Relaxed structures: ZrBrCl

One point defect at a time was put into a sheet of ZrBrCl: Cl vacancy; Br-on-Cl antisite; Zr vacancy. The perfect cell has 36 atoms. Its lattice was held, and the atoms relaxed.

A sheet of ZrBrCl, relaxed in PBEsol:
36
Lattice="10.0551 6.2722 0 -10.0551 6.2722 0 0 0 16.8283" pbc="T T F"
Cl -9.217 6.751 6.542
Cl -5.865 6.751 6.542
Cl -2.514 6.751 6.542
Cl 0.838 6.751 6.542
Cl 4.19 6.751 6.542
Cl 7.541 6.751 6.542
Br -4.19 3.604 6.813
Br -0.838 3.604 6.813
Br 2.514 3.604 6.813
Br -4.19 9.876 6.813
Br -0.838 9.876 6.813
Br 2.514 9.876 6.813
Zr -0.838 1.243 8.366
Zr -7.541 7.515 8.366
Zr -4.19 7.515 8.366
Zr -0.838 7.515 8.366
Zr 2.514 7.515 8.366
Zr 5.865 7.515 8.366
Zr -5.865 5.029 8.463
Zr -2.514 5.029 8.463
Zr 0.838 5.029 8.463
Zr 4.19 5.029 8.463
Zr 7.541 5.029 8.463
Zr 0.838 11.302 8.463
Br -2.514 2.668 10.015
Br 0.838 2.668 10.015
Br 4.19 2.668 10.015
Br -2.514 8.94 10.015
Br 0.838 8.94 10.015
Br 4.19 8.94 10.015
Cl -7.541 5.793 10.286
Cl -4.19 5.793 10.286
Cl -0.838 5.793 10.286
Cl 2.514 5.793 10.286
Cl 5.865 5.793 10.286
Cl 9.217 5.793 10.286

A sheet of ZrBrCl, relaxed in r2SCAN:
36
Lattice="10.2294 6.3866 0 -10.2294 6.3866 0 0 0 16.8283" pbc="T T F"
Cl -9.377 6.895 6.512
Cl -5.967 6.895 6.512
Cl -2.557 6.895 6.512
Cl 0.852 6.895 6.512
Cl 4.262 6.895 6.512
Cl 7.672 6.895 6.512
Br -4.262 3.673 6.824
Br -0.852 3.673 6.824
Br 2.557 3.673 6.824
Br -4.262 10.06 6.824
Br -0.852 10.06 6.824
Br 2.557 10.06 6.824
Zr -0.852 1.239 8.369
Zr -7.672 7.626 8.369
Zr -4.262 7.626 8.369
Zr -0.852 7.626 8.369
Zr 2.557 7.626 8.369
Zr 5.967 7.626 8.369
Zr -5.967 5.148 8.459
Zr -2.557 5.148 8.459
Zr 0.852 5.148 8.459
Zr 4.262 5.148 8.459
Zr 7.672 5.148 8.459
Zr 0.852 11.534 8.459
Br -2.557 2.713 10.004
Br 0.852 2.713 10.004
Br 4.262 2.713 10.004
Br -2.557 9.1 10.004
Br 0.852 9.1 10.004
Br 4.262 9.1 10.004
Cl -7.672 5.879 10.317
Cl -4.262 5.879 10.317
Cl -0.852 5.879 10.317
Cl 2.557 5.879 10.317
Cl 5.967 5.879 10.317
Cl 9.377 5.879 10.317

A neutral Cl vacancy in a sheet of ZrBrCl, 36-atom cell, spin-polarized, relaxed in PBEsol:
35
Lattice="10.0551 6.2722 0 -10.0551 6.2722 0 0 0 16.8283" pbc="T T F"
Cl 0.835 6.747 6.528
Cl 4.193 6.747 6.528
Cl -9.221 6.758 6.551
Cl -5.862 6.758 6.551
Cl -2.513 6.751 6.551
Cl 7.541 6.751 6.551
Br -4.195 3.605 6.828
Br -0.852 3.595 6.785
Br 2.514 3.593 6.8
Br -4.176 9.867 6.785
Br -0.832 9.877 6.828
Br 2.514 9.919 6.794
Zr 2.514 7.526 8.339
Zr -0.843 1.251 8.369
Zr 0.82 5.012 8.436
Zr 4.207 5.012 8.436
Zr -7.541 7.526 8.369
Zr -4.185 7.523 8.369
Zr -0.821 7.504 8.369
Zr 5.848 7.504 8.369
Zr -5.868 5.035 8.472
Zr -2.507 5.025 8.464
Zr 7.535 5.025 8.464
Zr 0.841 11.307 8.472
Br -2.523 2.666 10.018
Br 0.849 2.698 10.02
Br 4.179 2.698 10.02
Br -2.505 8.938 10.018
Br 0.855 8.928 10.02
Br 4.173 8.928 10.02
Cl -7.541 5.805 10.294
Cl -4.182 5.797 10.292
Cl -0.797 5.771 10.284
Cl 5.824 5.771 10.284
Cl 9.21 5.797 10.292

A neutral Br-on-Cl antisite in a sheet of ZrBrCl, 36-atom cell, relaxed in PBEsol:
36
Lattice="10.0551 6.2722 0 -10.0551 6.2722 0 0 0 16.8283" pbc="T T F"
Cl -9.216 6.755 6.527
Cl -5.866 6.755 6.527
Cl -2.509 6.752 6.532
Cl 7.537 6.752 6.532
Cl 0.844 6.744 6.558
Cl 4.183 6.744 6.558
Br -4.191 3.599 6.8
Br -0.836 3.607 6.804
Br 2.514 3.613 6.83
Br -4.191 9.879 6.804
Br -0.837 9.871 6.8
Br 2.514 9.871 6.801
Zr -0.836 1.243 8.352
Zr -5.866 5.03 8.446
Zr -7.541 7.515 8.355
Zr -4.191 7.515 8.352
Zr -0.842 7.515 8.365
Zr 2.514 7.523 8.38
Zr 5.87 7.515 8.365
Zr 0.839 11.302 8.446
Zr -2.52 5.029 8.451
Zr 0.823 5.024 8.48
Zr 4.205 5.024 8.48
Zr 7.547 5.029 8.451
Br -2.51 2.669 10.006
Br 0.833 2.652 10.013
Br 4.195 2.652 10.013
Br -2.518 8.941 10.006
Br 0.83 8.957 10.008
Br 4.198 8.957 10.008
Cl -7.541 5.791 10.27
Cl -4.196 5.794 10.271
Cl -0.87 5.794 10.285
Cl 5.897 5.794 10.285
Cl 9.224 5.794 10.271
Br 2.514 5.8 10.476

A neutral Br-on-Cl antisite in a sheet of ZrBrCl, 36-atom cell, relaxed in r2SCAN:
36
Lattice="10.2294 6.3866 0 -10.2294 6.3866 0 0 0 16.8283" pbc="T T F"
Cl -9.376 6.899 6.496
Cl -5.968 6.899 6.496
Cl -2.553 6.895 6.501
Cl 0.859 6.888 6.529
Cl 4.256 6.888 6.529
Cl 7.667 6.895 6.501
Br -4.263 3.668 6.81
Br -0.851 3.675 6.816
Br 2.557 3.682 6.841
Br -4.264 10.062 6.816
Br -0.852 10.055 6.81
Br 2.557 10.055 6.811
Zr -0.851 1.239 8.356
Zr -5.968 5.148 8.441
Zr -2.564 5.147 8.447
Zr 7.679 5.147 8.447
Zr -7.672 7.626 8.358
Zr -4.264 7.625 8.356
Zr -0.858 7.625 8.369
Zr 2.557 7.634 8.385
Zr 5.973 7.625 8.369
Zr 0.853 11.535 8.441
Zr 0.838 5.143 8.478
Zr 4.277 5.143 8.478
Br -2.554 2.714 9.996
Br 0.847 2.697 10.002
Br 4.268 2.697 10.002
Br -2.561 9.1 9.996
Br 0.844 9.118 9.996
Br 4.27 9.118 9.996
Cl -7.672 5.877 10.3
Cl -4.27 5.879 10.302
Cl -0.886 5.879 10.316
Cl 6.001 5.879 10.316
Cl 9.384 5.879 10.302
Br 2.557 5.888 10.51

A neutral Zr vacancy in a sheet of ZrBrCl, 36-atom cell, spin-polarized, relaxed in PBEsol:
35
Lattice="10.0551 6.2722 0 -10.0551 6.2722 0 0 0 16.8283" pbc="T T F"
Cl -2.456 6.739 6.553
Cl 7.483 6.739 6.553
Cl 0.852 6.79 6.551
Cl 4.175 6.79 6.551
Br 2.514 3.718 6.741
Br -4.139 3.578 6.779
Br -0.829 3.588 6.782
Cl -9.229 6.746 6.772
Cl -5.853 6.746 6.772
Br -0.888 9.85 6.779
Br -4.198 9.86 6.782
Br 2.514 9.946 6.915
Zr -0.945 1.267 8.381
Zr 0.869 4.982 8.425
Zr 4.158 4.982 8.425
Zr -4.082 7.54 8.381
Zr -0.814 7.511 8.386
Zr 2.514 7.521 8.382
Zr 5.842 7.511 8.386
Zr -5.645 4.979 8.474
Zr -2.469 5.012 8.473
Zr 7.496 5.012 8.473
Zr 0.618 11.251 8.474
Br 0.836 2.658 9.878
Br 4.191 2.658 9.878
Cl -7.541 5.851 9.914
Br -2.554 2.678 10.06
Br 0.841 8.939 10.055
Br 4.186 8.939 10.055
Br -2.473 8.95 10.06
Cl -4.107 5.828 10.313
Cl -0.8 5.777 10.285
Cl 2.514 5.759 10.26
Cl 5.827 5.777 10.285
Cl 9.135 5.828 10.313

A neutral Zr vacancy in a sheet of ZrBrCl, 36-atom cell, spin-polarized, relaxed in r2SCAN:
35
Lattice="10.2294 6.3866 0 -10.2294 6.3866 0 0 0 16.8283" pbc="T T F"
Cl -2.499 6.892 6.525
Cl 0.871 6.93 6.52
Cl 4.244 6.93 6.52
Cl 7.614 6.892 6.525
Br 2.557 3.803 6.73
Cl -9.4 6.869 6.744
Cl -5.944 6.869 6.744
Br -4.216 3.642 6.796
Br -0.849 3.654 6.795
Br -4.266 10.041 6.795
Br -0.899 10.028 6.796
Br 2.557 10.146 6.929
Zr -0.955 1.262 8.388
Zr 0.895 5.089 8.422
Zr 4.22 5.089 8.422
Zr -4.16 7.649 8.388
Zr -0.816 7.608 8.39
Zr 2.557 7.622 8.39
Zr 5.931 7.608 8.39
Zr -5.724 5.103 8.469
Zr -2.503 5.136 8.472
Zr 7.618 5.136 8.472
Zr 0.609 11.489 8.469
Br 0.836 2.703 9.876
Br 4.279 2.703 9.876
Cl -7.672 5.954 9.893
Br -2.603 2.721 10.036
Br -2.512 9.108 10.036
Br 0.854 9.11 10.041
Br 4.261 9.11 10.041
Cl 2.557 5.843 10.298
Cl -0.811 5.857 10.318
Cl 5.926 5.857 10.318
Cl -4.184 5.915 10.359
Cl 9.299 5.915 10.359
